NbWTaSi6 (Fmm2)

NbWTaSi6 was derived from NbWMoSi6 (Fmm2; itself made from WSi2 by substitution) by replacing Mo by Ta.

Structure relaxed by PBEsol in the program VASP. Relaxed separately: the machine-learned potential MACE-MPA-0.

Computing times, on virtual CPUs of a shared server
Method | k-points | One run
PBEsol (VASP) | 8×8×8 | 3.3 min on 2 CPUs
revTPSS (VASP) | 8×8×8 | 4.5 min on 4 CPUs
MACE-MPA-0 | n/a | under 1 s on 1 CPU
One run is the wall time to compute the 9-atom cell from scratch, at fixed geometry with those k-points, plus any analysis of its bands, orbitals and charges, which differs between methods.

The density of states is a broadened average over interpolated bands, and can be 20% or more from the value at the Fermi level itself.

Formation energy (eV/atom): PBEsol gives −0.512, MACE-MPA-0 gives −0.425
Volume per atom (Å³): PBEsol gives 14.07, MACE-MPA-0 gives 14.11
Bulk modulus (GPa): MACE-MPA-0 gives 234
Density of states at E_F (states/eV per atom): PBEsol gives 0.26

It has no band gap in PBEsol, and the states at the Fermi level are mainly Nb d, Ta d and W d.

At 0 K, MACE-MPA-0 finds no imaginary vibration in a supercell of 72 atoms.

The crystal is orthorhombic (Fmm2). Its primitive cell in extended XYZ format, in Å:
9
Lattice="-2.2829 3.9778 0 -2.3442 -3.9893 0 1.1414 -1.9889 6.8682" pbc="T T T"
Si -1.178 -3.32 6.855
Si -1.166 -0.669 6.855
Si -2.322 -1.333 4.575
Si -0.022 -2.657 4.575
Si -1.179 -3.321 2.306
Si -1.165 -0.669 2.306
Nb -1.141 1.989 2.287
Ta -1.141 1.989 6.868
W 0 0 4.582